Relaxed structures: Ta3B4

One point defect at a time was put into Ta3B4: B vacancy (3-fold site); B vacancy (9-fold site); Ta vacancy (7-fold site). The perfect cell has 35 atoms. Its lattice was held, and the atoms relaxed.

A neutral B vacancy (3-fold site) in Ta3B4 (Immm), 35-atom cell, relaxed in r2SCAN:
34
Lattice="6.2677 -3.2853 0 3.1339 6.5707 0 -4.7008 -1.6427 7.0047" pbc="T T T"
B 4.701 -1.643 0.895
B 1.578 1.63 0.887
B 7.824 1.634 0.895
B 4.711 1.651 0.895
B 4.69 4.941 0.887
B 3.147 -1.64 1.861
B -0.013 1.64 1.861
B 3.139 1.649 1.866
B 6.268 1.643 1.873
B 3.129 4.922 1.866
Ta 4.706 -3.287 2.603
Ta 1.567 0 2.607
Ta 4.696 0.002 2.603
Ta 1.562 3.28 2.593
Ta 4.706 3.291 2.593
Ta 0.003 -1.669 4.424
Ta 3.137 -1.639 4.416
Ta -0.003 1.639 4.416
Ta 3.131 1.669 4.424
Ta 0 4.928 4.406
B 1.585 -3.283 5.135
B -1.562 -0.01 5.141
B 1.567 0 5.14
B 4.696 0.01 5.141
B 1.549 3.283 5.135
B -3.139 -0.003 6.101
B 0.004 -0.034 6.11
B 3.13 0.034 6.11
B 0.005 3.288 6.101
Ta 1.557 -4.916 7.003
Ta -1.557 -1.654 7.003
Ta 1.557 -1.654 7
Ta -1.567 1.643 7.001
Ta 1.576 1.654 7

A neutral B vacancy (3-fold site) in Ta3B4 (Immm), 35-atom cell, relaxed in PBEsol:
34
Lattice="6.2488 -3.2697 0 3.1244 6.5394 0 -4.6866 -1.6348 6.9863" pbc="T T T"
B 4.687 -1.635 0.891
B 1.572 1.622 0.886
B 4.697 1.643 0.894
B 7.801 1.626 0.894
B 4.676 4.917 0.886
B 3.136 -1.632 1.856
B -0.012 1.632 1.856
B 3.129 1.64 1.863
B 6.249 1.635 1.869
B 3.12 4.899 1.863
Ta 4.691 -3.272 2.597
Ta 1.562 0 2.601
Ta 4.682 0.002 2.597
Ta 1.557 3.264 2.588
Ta 4.691 3.275 2.588
Ta 0.002 -1.661 4.41
Ta 3.127 -1.631 4.403
Ta -0.003 1.631 4.403
Ta 3.122 1.661 4.41
Ta 0 4.905 4.394
B 1.578 -3.268 5.122
B -1.558 -0.009 5.126
B 1.562 0 5.125
B 4.682 0.009 5.126
B 1.547 3.268 5.122
B -3.13 -0.003 6.084
B 0.003 -0.033 6.093
B 3.121 0.033 6.093
B 0.006 3.273 6.084
Ta 1.552 -4.893 6.984
Ta -1.552 -1.646 6.984
Ta 1.553 -1.646 6.982
Ta -1.562 1.635 6.983
Ta 1.571 1.646 6.982

A neutral B vacancy (9-fold site) in Ta3B4 (Immm), 35-atom cell, relaxed in r2SCAN:
34
Lattice="6.2677 -3.2853 0 3.1339 6.5707 0 -4.7008 -1.6427 7.0047" pbc="T T T"
Ta 3.134 0 0.005
Ta 3.131 3.283 0
Ta 6.271 3.288 0
B 4.698 -1.643 0.892
B 1.57 1.643 0.892
B 4.698 1.634 0.892
B 7.835 1.643 0.894
B 4.703 4.937 0.892
B 6.269 1.632 1.85
B 3.132 4.939 1.85
B 3.137 -1.643 1.869
B 0 1.643 1.868
B 3.131 1.643 1.869
Ta 4.702 -3.288 2.604
Ta 1.572 0.004 2.602
Ta 4.696 -0.004 2.602
Ta 1.566 3.288 2.604
Ta 4.701 3.285 2.553
Ta 0.009 -1.655 4.415
Ta 3.136 -1.655 4.418
Ta 0 1.643 4.422
Ta 3.131 1.655 4.418
Ta -0.009 4.94 4.415
B -1.57 -0.009 5.143
B 1.574 -0.032 5.14
B 4.694 0.032 5.14
B 1.57 3.294 5.143
B -0.002 -3.283 6.11
B -3.131 -0.002 6.11
B 0.006 -0.007 6.108
B 3.134 0 6.109
B -0.006 3.292 6.108
Ta 1.568 -4.911 7.004
Ta 1.566 -1.66 7.004

A neutral B vacancy (9-fold site) in Ta3B4 (Immm), 35-atom cell, relaxed in PBEsol:
34
Lattice="6.2488 -3.2697 0 3.1244 6.5394 0 -4.6866 -1.6348 6.9863" pbc="T T T"
Ta 6.249 -3.254 -0.001
Ta 3.124 0 0.005
Ta 6.248 -0.016 -0.001
Ta 3.121 3.268 0
Ta 6.252 3.272 0
B 4.684 -1.635 0.892
B 1.565 1.635 0.892
B 4.684 1.627 0.891
B 7.811 1.635 0.893
B 4.689 4.913 0.891
B 6.25 1.625 1.847
B 3.123 4.914 1.847
B 3.127 -1.635 1.865
B 0 1.635 1.865
B 3.121 1.635 1.865
Ta 4.687 -3.273 2.6
Ta 1.567 0.004 2.597
Ta 4.682 -0.004 2.597
Ta 1.561 3.273 2.6
Ta 4.687 3.27 2.551
Ta 0.01 -1.647 4.4
Ta 3.126 -1.648 4.404
Ta 0 1.635 4.409
Ta 3.123 1.648 4.404
Ta -0.01 4.917 4.4
B -1.566 -0.009 5.128
B 1.569 -0.031 5.125
B 4.679 0.031 5.125
B 1.566 3.279 5.128
B 0 -3.268 6.093
B -3.124 -0.002 6.093
B 0.006 -0.007 6.09
B 3.124 0 6.091
B -0.006 3.277 6.09

A neutral Ta vacancy (7-fold site) in Ta3B4 (Immm), 35-atom cell, relaxed in r2SCAN:
34
Lattice="6.2677 -3.2853 0 3.1339 6.5707 0 -4.7008 -1.6427 7.0047" pbc="T T T"
Ta -0.005 0 0.009
Ta 6.273 0 0.009
Ta 3.154 3.28 0.016
Ta 6.247 3.291 0.016
B 4.685 -1.637 0.901
B 1.582 1.637 0.901
B 7.835 1.643 0.892
B 4.702 1.704 0.948
B 4.7 4.867 0.948
B 3.105 -1.672 1.862
B 0 1.643 1.858
B 3.163 1.672 1.862
B 6.244 1.676 1.86
B 3.158 4.895 1.86
Ta 4.689 -3.288 2.591
Ta 1.569 0.001 2.588
Ta 4.699 -0.001 2.588
Ta 1.579 3.288 2.591
Ta 0.022 -1.659 4.386
Ta 3.122 -1.66 4.396
Ta 0 1.643 4.411
Ta 3.146 1.66 4.396
Ta -0.022 4.944 4.386
B -1.555 -0.014 5.125
B 1.576 0.01 5.124
B 4.691 -0.01 5.124
B 1.555 3.299 5.125
B 1.567 -3.285 5.196
B 0.003 -3.283 6.112
B -3.137 -0.002 6.112
B 0.003 -0.013 6.104
B 3.134 0 6.088
B -0.003 3.298 6.104
Ta -1.567 -1.643 6.992

A neutral Ta vacancy (7-fold site) in Ta3B4 (Immm), 35-atom cell, relaxed in PBEsol:
34
Lattice="6.2488 -3.2697 0 3.1244 6.5394 0 -4.6866 -1.6348 6.9863" pbc="T T T"
Ta -0.004 -0.001 0.009
Ta 6.253 0.001 0.009
Ta 3.143 3.265 0.014
Ta 6.231 3.275 0.014
B 4.671 -1.63 0.9
B 1.578 1.63 0.9
B 7.811 1.635 0.892
B 4.688 1.696 0.945
B 4.685 4.844 0.945
B 3.097 -1.665 1.859
B 0 1.635 1.853
B 3.152 1.665 1.859
B 6.225 1.668 1.858
B 3.148 4.871 1.858
Ta 4.678 -3.273 2.587
Ta 1.565 0.002 2.583
Ta 4.683 -0.002 2.583
Ta 1.57 3.273 2.587
Ta 0.023 -1.651 4.374
Ta 3.112 -1.653 4.382
Ta 0 1.635 4.398
Ta 3.137 1.653 4.382
Ta -0.023 4.921 4.374
B -1.551 -0.014 5.109
B 1.572 0.009 5.107
B 4.677 -0.009 5.107
B 1.551 3.284 5.109
B 1.562 -3.27 5.186
B 0.002 -3.267 6.095
B -3.127 -0.002 6.095
B 0.003 -0.012 6.088
B 3.124 0 6.07
B -0.003 3.281 6.088
Ta -1.562 -1.635 6.976
